Relaxed structures: Mg2TiO4

Hydrostatic pressure was applied to Mg2TiO4. The atoms and the lattice relaxed at each pressure.

Mg2TiO4 (Fd-3m), at 2.5 GPa, relaxed in PBEsol:
{"group": "Fd-3m", "origin": 2, "cell": {"a": 8.337}, "sites": [["Mg", "16c", 0, 0, 0], ["O", "32e", 0.0018, 0.0018, 0.2482], ["Ti", "8b", 0.125, 0.125, 0.625]]}

Mg2TiO4 (Fd-3m), at 5 GPa, relaxed in PBEsol:
{"group": "Fd-3m", "origin": 2, "cell": {"a": 8.298}, "sites": [["Mg", "16c", 0, 0, 0], ["O", "32e", 0.002, 0.002, 0.248], ["Ti", "8b", 0.125, 0.125, 0.625]]}

Mg2TiO4 (Fd-3m), at 7.5 GPa, relaxed in PBEsol:
{"group": "Fd-3m", "origin": 2, "cell": {"a": 8.261}, "sites": [["Mg", "16c", 0, 0, 0], ["O", "32e", 0.0022, 0.0022, 0.2478], ["Ti", "8b", 0.125, 0.125, 0.625]]}

Mg2TiO4 (Fd-3m), at 10 GPa, relaxed in PBEsol:
{"group": "Fd-3m", "origin": 2, "cell": {"a": 8.226}, "sites": [["Mg", "16c", 0, 0, 0], ["O", "32e", 0.0024, 0.0024, 0.2476], ["Ti", "8b", 0.125, 0.125, 0.625]]}
